Relaxed structures: SrMg4Zn

In SrMg4Zn, one Mg atom in 16 (next to 6 Mg, 4 Sr and 2 Zn) was replaced by Ag or Cd. All runs used one cell of 24 atoms, in which the atoms and the lattice relaxed.

SrMg4Zn (Pmma), relaxed in r2SCAN:
{"group": "Pmma", "cell": {"a": 8.613, "b": 4.462, "c": 7.966}, "sites": [["Mg", "2b", 0, 0.5, 0], ["Mg", "2e", 0.25, 0, 0.0418], ["Mg", "4i", 0.0652, 0, 0.7052], ["Sr", "2f", 0.25, 0.5, 0.3942], ["Zn", "2f", 0.25, 0.5, 0.7976]]}

SrMg4Zn (Pmma), relaxed in PBEsol:
{"group": "Pmma", "cell": {"a": 8.714, "b": 4.371, "c": 7.871}, "sites": [["Mg", "2a", 0, 0, 0], ["Mg", "2f", 0.25, 0.5, 0.0443], ["Mg", "4j", 0.0634, 0.5, 0.7013], ["Sr", "2e", 0.25, 0, 0.3949], ["Zn", "2e", 0.25, 0, 0.8]]}

SrMg4Zn (Pmma), relaxed in HSE06:
{"group": "Pmma", "cell": {"a": 8.699, "b": 4.466, "c": 8.019}, "sites": [["Mg", "2a", 0, 0, 0], ["Mg", "2f", 0.25, 0.5, 0.0422], ["Mg", "4j", 0.0637, 0.5, 0.7015], ["Sr", "2e", 0.25, 0, 0.3923], ["Zn", "2e", 0.25, 0, 0.7971]]}

Ag substituting for Mg (next to 6 Mg, 4 Sr and 2 Zn) in SrMg4Zn (Pmma), 1 in 16, relaxed in r2SCAN:
24
Lattice="0 8.9341 0 -0.0098 -4.4671 -7.9401 -8.5037 4.4671 -0.011" pbc="T T T"
Mg -6.408 2.234 -7.622
Mg -6.407 6.701 -7.647
Zn -2.136 -0.001 -6.324
Zn -2.136 4.468 -6.324
Mg -0.563 -2.234 -5.643
Mg -3.706 2.234 -5.572
Mg -0.558 2.234 -5.587
Mg -3.728 6.701 -5.604
Sr -6.427 4.431 -4.799
Sr -6.427 8.97 -4.799
Sr -2.038 -0.061 -3.12
Sr -2.038 4.528 -3.12
Mg -4.809 2.234 -2.373
Mg -7.949 6.701 -2.355
Mg -4.804 6.701 -2.371
Ag -7.95 11.168 -2.203
Zn -6.39 4.458 -1.641
Zn -6.39 8.944 -1.641
Mg -2.128 2.234 -0.357
Mg -2.12 6.701 -0.33
Mg -4.255 4.466 -0.015
Mg -0.009 4.504 -0.03
Mg -4.255 8.935 -0.015
Mg -0.009 8.897 -0.03

Ag substituting for Mg (next to 6 Mg, 4 Sr and 2 Zn) in SrMg4Zn (Pmma), 1 in 16, relaxed in PBEsol:
24
Lattice="0 8.7448 0 0.0044 -4.3724 -7.8246 -8.611 4.3724 0.0045" pbc="T T T"
Mg -6.486 2.186 -7.481
Mg -6.476 6.559 -7.502
Zn -2.143 -0.004 -6.25
Zn -2.143 4.376 -6.25
Mg -0.535 -2.186 -5.49
Mg -3.752 2.186 -5.458
Mg -0.542 2.186 -5.475
Mg -3.776 6.559 -5.487
Sr -6.502 4.333 -4.709
Sr -6.502 8.784 -4.709
Sr -2.06 -0.056 -3.076
Sr -2.06 4.428 -3.076
Mg -4.839 2.186 -2.352
Mg -4.85 6.559 -2.355
Mg -8.061 6.559 -2.337
Ag -8.051 10.931 -2.224
Zn -6.474 4.351 -1.587
Zn -6.474 8.766 -1.587
Mg -2.141 2.186 -0.357
Mg -2.159 6.559 -0.341
Mg -4.311 4.372 -0.004
Mg -0.015 4.426 -0.042
Mg -4.311 8.745 -0.004
Mg -0.015 8.692 -0.042

Ag substituting for Mg (next to 6 Mg, 4 Sr and 2 Zn) in SrMg4Zn (Pmma), 1 in 16, relaxed in HSE06:
24
Lattice="0 9.006 0 0.0061 -4.503 -7.9808 -8.5516 4.503 0.006" pbc="T T T"
Mg -6.435 6.755 -7.682
Mg -6.429 2.252 -7.648
Zn -2.132 -0.003 -6.34
Zn -2.132 4.506 -6.34
Mg -0.538 -2.252 -5.609
Mg -3.725 2.252 -5.571
Mg -0.54 2.252 -5.59
Mg -3.739 6.755 -5.599
Sr -6.44 4.477 -4.835
Sr -6.44 9.032 -4.835
Sr -2.057 -0.049 -3.114
Sr -2.057 4.552 -3.114
Mg -4.824 2.252 -2.403
Mg -8 6.755 -2.381
Mg -4.815 6.755 -2.393
Ag -7.989 11.258 -2.264
Zn -6.429 4.495 -1.649
Zn -6.429 9.014 -1.649
Mg -2.129 2.251 -0.343
Mg -2.144 6.755 -0.322
Mg -4.281 4.492 -0.008
Mg -0.01 4.536 -0.023
Mg -4.281 9.017 -0.008
Mg -0.01 8.973 -0.023

Cd substituting for Mg (next to 6 Mg, 4 Sr and 2 Zn) in SrMg4Zn (Pmma), 1 in 16, relaxed in r2SCAN:
24
Lattice="0 9.1254 0 0.0206 -4.5627 -7.9184 -8.3884 4.5627 0.0233" pbc="T T T"
Mg 0.021 -4.56 -7.912
Mg 0.021 -0.003 -7.912
Mg -6.281 2.281 -7.577
Mg -6.308 6.844 -7.617
Zn -2.071 0 -6.265
Zn -2.071 4.563 -6.265
Mg -0.528 -2.281 -5.555
Mg -3.624 2.281 -5.566
Mg -0.524 2.281 -5.562
Mg -3.638 6.844 -5.58
Sr -6.288 4.547 -4.785
Sr -6.288 9.142 -4.785
Sr -2.051 -0.031 -3.088
Sr -2.051 4.594 -3.088
Cd -7.878 11.407 -2.377
Mg -4.749 2.281 -2.332
Mg -7.836 6.844 -2.319
Mg -4.741 6.844 -2.327
Zn -6.301 4.565 -1.622
Zn -6.301 9.123 -1.622
Mg -2.086 2.281 -0.313
Mg -2.07 6.844 -0.309
Mg -4.191 4.563 0.007
Mg -4.191 9.126 0.007

Cd substituting for Mg (next to 6 Mg, 4 Sr and 2 Zn) in SrMg4Zn (Pmma), 1 in 16, relaxed in PBEsol:
24
Lattice="0 8.7822 0 0.0178 -4.3911 -7.8577 -8.6012 4.3911 0.0196" pbc="T T T"
Mg -6.453 2.196 -7.5
Mg -6.451 6.587 -7.52
Zn -2.127 -0.002 -6.256
Zn -2.127 4.393 -6.256
Mg -0.525 -2.196 -5.485
Mg -3.736 2.196 -5.485
Mg -0.53 2.196 -5.492
Mg -3.745 6.587 -5.496
Sr -6.458 4.372 -4.738
Sr -6.458 8.802 -4.738
Sr -2.1 -0.03 -3.078
Sr -2.1 4.421 -3.078
Mg -4.842 2.196 -2.351
Cd -8.086 10.978 -2.379
Mg -8.048 6.587 -2.336
Mg -4.845 6.587 -2.347
Zn -6.458 4.383 -1.58
Zn -6.458 8.79 -1.58
Mg -2.135 2.196 -0.336
Mg -2.148 6.587 -0.331
Mg -4.301 4.39 0.008
Mg -0.002 4.414 -0.007
Mg -4.301 8.783 0.008
Mg -0.002 8.76 -0.007

Cd substituting for Mg (next to 6 Mg, 4 Sr and 2 Zn) in SrMg4Zn (Pmma), 1 in 16, relaxed in HSE06:
24
Lattice="0 9.2185 0 0.0247 -4.6093 -7.9581 -8.4116 4.6093 0.0276" pbc="T T T"
Mg 0.024 0.004 -7.951
Mg 0.024 4.605 -7.951
Mg -6.298 2.305 -7.617
Mg -6.317 6.914 -7.649
Zn -2.073 0.001 -6.282
Zn -2.073 4.609 -6.282
Mg -0.514 -2.305 -5.558
Mg -3.641 2.305 -5.572
Mg -0.512 2.305 -5.569
Mg -3.651 6.914 -5.582
Sr -6.298 4.596 -4.827
Sr -6.298 9.231 -4.827
Sr -2.061 -0.026 -3.086
Sr -2.061 4.636 -3.086
Mg -4.752 2.305 -2.365
Mg -4.744 6.914 -2.358
Cd -7.901 11.523 -2.397
Mg -7.869 6.914 -2.348
Zn -6.32 4.611 -1.643
Zn -6.32 9.217 -1.643
Mg -2.086 2.305 -0.308
Mg -2.085 6.914 -0.307
Mg -4.203 4.604 0.008
Mg -4.203 9.224 0.008
